Relaxed structures: GeO

The amount of As in a sheet of GeO was varied, by putting it in place of one O atom in cells of 32, 16 and 8 atoms. In each cell the atoms and the in-plane lattice relaxed.

A sheet of GeO, relaxed in r2SCAN+SOC (our DFT code):
4
Lattice="-4.333 0 0 0 -2.9593 0 0 0 15.1211" pbc="T T F"
Ge -2.043 -1.48 6.42
O -3.063 0 7.135
O -0.897 -1.48 7.986
Ge -4.209 0 8.701

As substituting for O in a sheet of GeO, 6.25% As, relaxed in r2SCAN (our DFT code):
32
Lattice="-8.7874 -5.9688 0 8.7874 -5.9688 0 0 0 15.1211" pbc="T T F"
As 5.336 -5.969 5.775
Ge -1.886 -10.086 6.185
Ge -1.886 -1.852 6.185
Ge -2.032 -7.374 6.449
Ge -2.032 -4.564 6.449
Ge 2.257 -7.483 6.578
Ge 2.257 -4.455 6.578
Ge -6.507 -7.451 6.651
Ge -6.507 -4.486 6.651
O -3.117 -8.836 7.019
O -3.117 -3.101 7.019
O -3.118 -5.969 7.214
O 1.321 -8.961 7.433
O -7.498 -5.969 7.437
O 1.335 -5.969 7.375
O 1.321 -2.977 7.433
O -0.984 -10.421 7.851
O -0.984 -1.517 7.851
O 3.568 -7.481 8.003
O -0.904 -7.449 8.012
O -0.904 -4.488 8.012
O 3.568 -4.456 8.003
O -5.251 -7.46 8.109
O -5.251 -4.478 8.109
Ge 4.787 -5.969 8.286
Ge -4.16 -8.964 8.673
Ge 8.637 -5.969 8.713
Ge -4.16 -2.973 8.673
Ge -0.024 -8.985 8.795
Ge -4.224 -5.969 8.804
Ge 0.068 -5.969 8.819
Ge -0.024 -2.952 8.795

As substituting for O in a sheet of GeO, 6.25% As, relaxed in PBEsol (our DFT code):
32
Lattice="-8.7461 -5.9717 0 8.7461 -5.9717 0 0 0 15.1211" pbc="T T F"
As 5.001 -5.972 5.696
Ge -2.084 -10.082 5.938
Ge -2.084 -1.861 5.938
Ge -2.163 -7.373 6.239
Ge -2.163 -4.571 6.239
Ge 2.428 -7.515 6.801
Ge 2.428 -4.428 6.801
O -3.22 -8.829 6.916
Ge -6.391 -7.432 6.929
Ge -6.391 -4.512 6.929
O -3.22 -3.114 6.916
O -3.21 -5.972 7.08
O -0.986 -10.426 7.48
O 1.459 -5.972 7.479
O -0.986 -1.517 7.48
O 1.398 -8.959 7.668
O -0.913 -7.443 7.708
O -0.913 -4.5 7.708
O 1.398 -2.984 7.668
O -7.409 -5.972 7.754
O 3.675 -7.479 8.288
Ge 4.944 -5.972 8.261
O 3.675 -4.465 8.288
O -5.119 -7.466 8.398
O -5.119 -4.477 8.398
Ge 8.329 -5.972 8.568
Ge -0.233 -9.006 8.658
Ge -0.062 -5.972 8.671
Ge -0.233 -2.938 8.658
Ge -3.917 -8.96 8.752
Ge -3.917 -2.983 8.752
Ge -3.976 -5.972 8.877

As substituting for O in a sheet of GeO, 6.25% As, relaxed in r2SCAN+SOC (our DFT code):
32
Lattice="-8.7859 -5.9685 0 8.7859 -5.9685 0 0 0 15.1211" pbc="T T F"
As 5.334 -5.969 5.775
Ge -1.886 -10.085 6.184
Ge -1.886 -1.852 6.184
Ge -2.033 -7.373 6.448
Ge -2.033 -4.564 6.448
Ge 2.258 -7.483 6.578
Ge 2.258 -4.454 6.578
Ge -6.505 -7.451 6.653
Ge -6.505 -4.486 6.653
O -3.117 -8.836 7.019
O -3.117 -3.101 7.019
O -3.118 -5.969 7.214
O 1.321 -8.961 7.433
O -7.496 -5.969 7.439
O 1.336 -5.969 7.372
O 1.321 -2.976 7.433
O -0.984 -10.42 7.85
O -0.984 -1.517 7.85
O 3.567 -7.481 8.004
O -0.904 -7.449 8.01
O -0.904 -4.488 8.01
O 3.567 -4.457 8.004
O -5.25 -7.459 8.111
O -5.25 -4.478 8.111
Ge 4.786 -5.969 8.286
Ge -4.159 -8.964 8.674
Ge 8.635 -5.969 8.713
Ge -4.159 -2.973 8.674
Ge -0.025 -8.985 8.794
Ge -4.223 -5.969 8.806
Ge 0.069 -5.969 8.817
Ge -0.025 -2.952 8.794

As substituting for O in a sheet of GeO, 6.25% As, relaxed in HSE06 (our DFT code):
32
Lattice="-9.0026 -5.971 0 9.0026 -5.971 0 0 0 15.1211" pbc="T T F"
As 5.428 -5.971 5.767
Ge -1.995 -10.08 6.166
Ge -1.995 -1.862 6.166
Ge -2.141 -7.375 6.465
Ge -2.141 -4.567 6.465
Ge 2.335 -7.484 6.616
Ge 2.335 -4.458 6.616
Ge -6.671 -7.451 6.686
Ge -6.671 -4.491 6.686
O -3.176 -8.848 7.095
O -3.176 -3.094 7.095
O -3.173 -5.971 7.303
O 1.412 -5.971 7.411
O 1.388 -8.961 7.471
O -7.648 -5.971 7.497
O 1.388 -2.981 7.471
O -0.966 -10.429 7.746
O -0.966 -1.513 7.746
O -0.885 -7.451 7.923
O -0.885 -4.491 7.923
O 3.671 -7.485 8.014
O 3.671 -4.457 8.014
O -5.366 -7.463 8.098
O -5.366 -4.479 8.098
Ge 4.892 -5.971 8.271
Ge -4.289 -8.966 8.7
Ge -0.044 -8.992 8.737
Ge 8.824 -5.971 8.659
Ge -4.289 -2.976 8.7
Ge -0.044 -2.95 8.737
Ge -4.366 -5.971 8.829
Ge 0.054 -5.971 8.769

As substituting for O in a sheet of GeO, 12.5% As, relaxed in r2SCAN (our DFT code):
16
Lattice="4.2311 -6.0543 0 4.2311 6.0543 0 0 0 15.1211" pbc="T T F"
As 4.956 0 5.941
Ge 6.618 -1.846 6.364
Ge 6.618 1.846 6.364
Ge 2.357 -1.511 6.604
Ge 2.357 1.511 6.604
O 5.435 -3.124 7.242
O 1.279 0 7.17
O 5.435 3.124 7.242
O 3.288 -4.552 8.031
O 3.288 4.552 8.031
O 3.344 -1.552 8.24
O 3.344 1.552 8.24
Ge 4.568 0 8.491
Ge 0.063 0 8.717
Ge 4.355 -3.08 8.844
Ge 4.355 3.08 8.844

As substituting for O in a sheet of GeO, 12.5% As, relaxed in PBEsol (our DFT code):
16
Lattice="4.1783 -6.0478 0 4.1783 6.0478 0 0 0 15.1211" pbc="T T F"
As 4.817 0 5.906
Ge 6.521 -1.841 6.359
Ge 6.521 1.841 6.359
Ge 2.402 -1.519 6.607
Ge 2.402 1.519 6.607
O 1.277 0 7.072
O 5.333 -3.133 7.217
O 5.333 3.133 7.217
O 3.21 -4.56 8.055
O 3.21 4.56 8.055
O 3.285 -1.55 8.307
O 3.285 1.55 8.307
Ge 4.548 0 8.492
Ge 0.109 0 8.684
Ge 4.318 -3.097 8.861
Ge 4.318 3.097 8.861

As substituting for O in a sheet of GeO, 12.5% As, relaxed in r2SCAN+SOC (our DFT code):
16
Lattice="4.24 -6.0563 0 4.24 6.0563 0 0 0 15.1211" pbc="T T F"
As 4.987 0 5.942
Ge 6.636 -1.848 6.365
Ge 6.636 1.848 6.365
Ge 2.347 -1.505 6.602
Ge 2.347 1.505 6.602
O 5.45 -3.124 7.241
O 1.272 0 7.194
O 5.45 3.124 7.241
O 3.297 -4.549 8.033
O 3.297 4.549 8.033
O 3.356 -1.548 8.227
O 3.356 1.548 8.227
Ge 4.58 0 8.487
Ge 0.051 0 8.73
Ge 4.363 -3.076 8.839
Ge 4.363 3.076 8.839

As substituting for O in a sheet of GeO, 12.5% As, relaxed in HSE06 (VASP):
16
Lattice="4.2783 -6.0615 0 4.2783 6.0615 0 0 0 15.1211" pbc="T T F"
As 4.971 0 5.935
Ge 6.654 -1.852 6.351
Ge 6.654 1.852 6.351
Ge 2.4 -1.507 6.631
Ge 2.4 1.507 6.631
O 1.327 0 7.194
O 5.512 -3.138 7.267
O 5.512 3.138 7.267
O 3.33 -4.563 7.986
O 3.33 4.563 7.986
O 3.404 -1.559 8.252
O 3.404 1.559 8.252
Ge 4.624 0 8.489
Ge 0.038 0 8.697
Ge 4.394 -3.104 8.841
Ge 4.394 3.104 8.841

As substituting for O in a sheet of GeO, 25% As, relaxed in r2SCAN (our DFT code):
8
Lattice="-4.1402 -3.0393 0 4.1402 -3.0393 0 0 0 15.1211" pbc="T T F"
As 0.313 -3.039 5.859
Ge -1.701 -4.521 6.601
Ge -1.701 -1.557 6.601
O -2.798 -3.039 7.239
O -0.881 -4.632 8.357
O -0.881 -1.447 8.357
Ge 0.283 -3.039 8.526
Ge -3.869 -3.039 8.945

As substituting for O in a sheet of GeO, 25% As, relaxed in PBEsol (our DFT code):
8
Lattice="-4.078 -3.0244 0 4.078 -3.0244 0 0 0 15.1211" pbc="T T F"
As 0.304 -3.024 5.825
Ge -1.669 -4.522 6.605
Ge -1.669 -1.527 6.605
O -2.792 -3.024 7.2
O -0.889 -4.595 8.394
O -0.889 -1.454 8.394
Ge 0.313 -3.024 8.514
Ge -3.774 -3.024 8.947

As substituting for O in a sheet of GeO, 25% As, relaxed in r2SCAN+SOC (our DFT code):
8
Lattice="-4.1474 -3.0381 0 4.1474 -3.0381 0 0 0 15.1211" pbc="T T F"
As 0.304 -3.038 5.855
Ge -1.707 -4.52 6.605
Ge -1.707 -1.556 6.605
O -2.801 -3.038 7.243
O -0.878 -4.63 8.356
O -0.878 -1.447 8.356
Ge 0.288 -3.038 8.516
Ge -3.876 -3.038 8.948

As substituting for O in a sheet of GeO, 25% As, relaxed in HSE06 (VASP):
8
Lattice="-4.1993 -3.1073 0 4.1993 -3.1073 0 0 0 15.1211" pbc="T T F"
As 0.422 -3.107 5.973
Ge -1.726 -4.568 6.582
Ge -1.726 -1.646 6.582
O -2.814 -3.107 7.231
O -0.899 -4.775 8.311
O -0.899 -1.44 8.311
Ge 0.223 -3.107 8.577
Ge -3.977 -3.107 8.917
